Relaxed structures: Ta3Pd

In Ta3Pd, every Pd atom was replaced by Ni, Pt or Au. Each began in the structure of Ta3Pd, and the atoms and the lattice relaxed within its symmetry.

Ta3Pd (Pm-3n), relaxed in TM (VASP):
{"group": "Pm-3n", "cell": {"a": 5.152}, "sites": [["Pd", "2a", 0, 0, 0], ["Ta", "6c", 0, 0.5, 0.25]]}

Ta3Pd (Pm-3n), relaxed in WC (SIESTA):
{"group": "Pm-3n", "cell": {"a": 5.139}, "sites": [["Pd", "2a", 0, 0, 0], ["Ta", "6c", 0, 0.5, 0.25]]}

Ta3Ni (Pm-3n), relaxed in TM (VASP):
{"group": "Pm-3n", "cell": {"a": 5.054}, "sites": [["Ni", "2a", 0, 0, 0], ["Ta", "6c", 0, 0.5, 0.25]]}

Ta3Ni (Pm-3n), relaxed in WC (SIESTA):
{"group": "Pm-3n", "cell": {"a": 5.035}, "sites": [["Ni", "2a", 0, 0, 0], ["Ta", "6c", 0, 0.5, 0.25]]}

Ta3Pt (Pm-3n), relaxed in TM (VASP):
{"group": "Pm-3n", "cell": {"a": 5.149}, "sites": [["Pt", "2a", 0, 0, 0], ["Ta", "6c", 0, 0.5, 0.25]]}

Ta3Pt (Pm-3n), relaxed in WC (SIESTA):
{"group": "Pm-3n", "cell": {"a": 5.14}, "sites": [["Pt", "2a", 0, 0, 0], ["Ta", "6c", 0, 0.5, 0.25]]}

Ta3Ni (Pm-3n), held on the lattice of Ta3Pd, spin-polarized, relaxed in LDA (VASP):
{"group": "Pm-3n", "cell": {"a": 5.104}, "sites": [["Ni", "2a", 0, 0, 0], ["Ta", "6c", 0, 0.5, 0.25]]}

Ta3Ni (Pm-3n), held on the lattice of Ta3Pd, spin-polarized, relaxed in TM (VASP):
{"group": "Pm-3n", "cell": {"a": 5.152}, "sites": [["Ni", "2a", 0, 0, 0], ["Ta", "6c", 0, 0.5, 0.25]]}

Ta3Ni (Pm-3n), held on the lattice of Ta3Pd, spin-polarized, relaxed in WC (SIESTA):
{"group": "Pm-3n", "cell": {"a": 5.139}, "sites": [["Ni", "2a", 0, 0, 0], ["Ta", "6c", 0, 0.5, 0.25]]}
